Mg2NiZnSn2 (R3m)

The starting structure is that of MgAuSn (F-43m), with Au replaced by equal parts of Ni and Zn in one ordered arrangement.

How was it computed?
VASP relaxed the cell in PBEsol, with PBE PAW potentials (Mg, Ni, Zn, Sn_d), a 450 eV cutoff, Gaussian smearing of 0.1 eV. A copy was also relaxed with the machine-learned potential PET-OMat-S.

Computing times, on virtual CPUs of a shared server
Method | k-points | One run
PBEsol (VASP) | 10×10×10 | 4.5 min on 1 CPU
PET-OMat-S | n/a | under 1 s on 1 CPU
One run is the wall time to compute the 6-atom cell from scratch, at fixed geometry with those k-points, plus any analysis of its bands, orbitals and charges, which differs between methods.

The density of states is a broadened average over interpolated bands, and can be 20% or more from the value at the Fermi level itself. The properties listed below are for a state with no moment on Ni.

Where are the atoms?
The crystal is trigonal (R3m). Its primitive cell in extended XYZ format, in Å:
6
Lattice="2.1828 3.7808 0 -2.1828 3.7808 0 0 -2.5205 7.1861" pbc="T T T"
Mg 0 5.041 7.045
Mg 0 2.521 3.716
Ni 0 5.041 4.49
Zn 0 2.521 0.901
Sn 0 0 5.276
Sn 0 5.041 1.927

What is known of its stability?
At 0 K, PET-OMat-S finds no imaginary vibration in a supercell of 24 atoms.

What does the calculation predict?
Formation energy (eV/atom): PBEsol gives −0.236, PET-OMat-S gives −0.211
Volume per atom (Å³): PBEsol gives 19.77, PET-OMat-S gives 20.61
Bulk modulus (GPa): PET-OMat-S gives 58
Density of states at E_F (states/eV per atom): PBEsol gives 0.38

It has no band gap in PBEsol, and the states at the Fermi level are mainly Ni d and Sn p.